Relaxed structures: InGa5P6

One point defect at a time was put into InGa5P6: Ga-on-P antisite (site 2 of 3); Ga vacancy (site 1 of 3); In-on-Ga antisite (site 3 of 3). The perfect cell has 24 atoms. Its lattice was held, and the atoms relaxed.

A neutral Ga-on-P antisite (site 2 of 3) in InGa5P6 (P-4m2), 24-atom cell, relaxed in r2SCAN (VASP):
24
Lattice="-3.9001 3.9001 0 -3.9001 -3.9001 0 3.9001 0 16.6305" pbc="T T T"
P -5.85 0 1.275
P -1.95 0 1.33
Ga -1.95 -1.98 2.626
Ga -1.95 1.98 2.626
P -3.9 -1.95 3.952
P -3.9 1.95 3.952
Ga -3.852 0 5.287
Ga -0.049 0 5.287
Ga -5.85 0 6.601
P -1.95 0 6.729
In -1.95 -1.984 8.429
In -1.95 1.984 8.429
P 0 -1.95 10.001
P 0 1.95 10.001
Ga -3.912 0 11.32
Ga 0.012 0 11.32
P -1.95 0 12.63
P 1.95 0 12.66
Ga -1.95 -1.941 13.968
Ga -1.95 1.941 13.968
P 0 -1.95 15.289
P 0 1.95 15.289
Ga 0.014 0 16.612
Ga 3.886 0 16.612

A neutral Ga-on-P antisite (site 2 of 3) in InGa5P6 (P-4m2), 24-atom cell, relaxed in PBEsol (VASP):
24
Lattice="-3.8903 3.8903 0 -3.8903 -3.8903 0 3.8903 0 16.5742" pbc="T T T"
P -5.835 0 1.268
P -1.945 0 1.331
Ga -1.945 -1.978 2.619
Ga -1.945 1.978 2.619
P -3.89 -1.945 3.942
P -3.89 1.945 3.942
Ga -3.837 0 5.272
Ga -0.053 0 5.272
Ga -5.835 0 6.582
P -1.945 0 6.711
In -1.945 -1.976 8.398
In -1.945 1.976 8.398
P 0 -1.945 9.965
P 0 1.945 9.965
Ga -3.904 0 11.279
Ga 0.014 0 11.279
P -1.945 0 12.583
P 1.945 0 12.618
Ga -1.945 -1.935 13.918
Ga -1.945 1.935 13.918
P 0 -1.945 15.238
P 0 1.945 15.238
Ga 0.017 0 16.556
Ga 3.873 0 16.556

A neutral Ga vacancy (site 1 of 3) in InGa5P6 (P-4m2), 24-atom cell, relaxed in r2SCAN (VASP):
{"group": "I-42m", "cell": {"a": 5.516, "c": 33.261}, "sites": [["Ga", "2b", 0, 0, 0.5], ["Ga", "4e", 0, 0, 0.1613], ["Ga", "4e", 0, 0, 0.339], ["Ga", "8h", 0, 0.5, 0.0785], ["In", "4d", 0, 0.5, 0.25], ["P", "8i", 0.2491, 0.2491, 0.9612], ["P", "8i", 0.2497, 0.2497, 0.2981], ["P", "8i", 0.2499, 0.2499, 0.1205]]}

A neutral Ga vacancy (site 1 of 3) in InGa5P6 (P-4m2), 24-atom cell, relaxed in PBEsol (VASP):
{"group": "I-42m", "cell": {"a": 5.502, "c": 33.148}, "sites": [["Ga", "2b", 0, 0, 0.5], ["Ga", "4e", 0, 0, 0.1602], ["Ga", "4e", 0, 0, 0.3394], ["Ga", "8h", 0, 0.5, 0.0772], ["In", "4d", 0, 0.5, 0.25], ["P", "8i", 0.2414, 0.2414, 0.9633], ["P", "8i", 0.2488, 0.2488, 0.6194], ["P", "8i", 0.2497, 0.2497, 0.7985]]}

A neutral In-on-Ga antisite (site 3 of 3) in InGa5P6 (P-4m2), 24-atom cell, relaxed in r2SCAN (VASP):
24
Lattice="-3.9001 3.9001 0 -3.9001 -3.9001 0 3.9001 0 16.6305" pbc="T T T"
P -5.87 0 1.297
P -1.93 0 1.297
Ga -1.95 -1.95 2.629
Ga -1.95 1.95 2.629
P -3.9 -1.862 3.952
P -3.9 1.862 3.952
Ga -3.9 0 5.381
In 0 0 5.408
P -5.742 0 6.822
P -2.058 0 6.822
In -1.95 -1.95 8.383
In -1.95 1.95 8.383
P 0 -1.933 9.953
P 0 1.933 9.953
Ga -3.9 0 11.255
Ga 0 0 11.286
P -1.958 0 12.603
P 1.958 0 12.603
Ga -1.95 -1.95 13.934
Ga -1.95 1.95 13.934
P 0 -1.941 15.265
P 0 1.941 15.265
Ga -3.9 0 16.577
Ga 0 0 16.615

A neutral In-on-Ga antisite (site 3 of 3) in InGa5P6 (P-4m2), 24-atom cell, relaxed in PBEsol (VASP):
24
Lattice="-3.8903 3.8903 0 -3.8903 -3.8903 0 3.8903 0 16.5742" pbc="T T T"
P -5.856 0 1.292
P -1.925 0 1.292
Ga -1.945 -1.945 2.62
Ga -1.945 1.945 2.62
P -3.89 -1.858 3.939
P -3.89 1.858 3.939
Ga -3.89 0 5.363
In 0 0 5.391
P -5.728 0 6.8
P -2.053 0 6.8
In -1.945 -1.945 8.354
In -1.945 1.945 8.354
P 0 -1.926 9.918
P 0 1.926 9.918
Ga -3.89 0 11.212
Ga 0 0 11.251
P -1.955 0 12.56
P 1.955 0 12.56
Ga -1.945 -1.945 13.887
Ga -1.945 1.945 13.887
P 0 -1.935 15.214
P 0 1.935 15.214
Ga -3.89 0 16.52
Ga 0 0 16.56
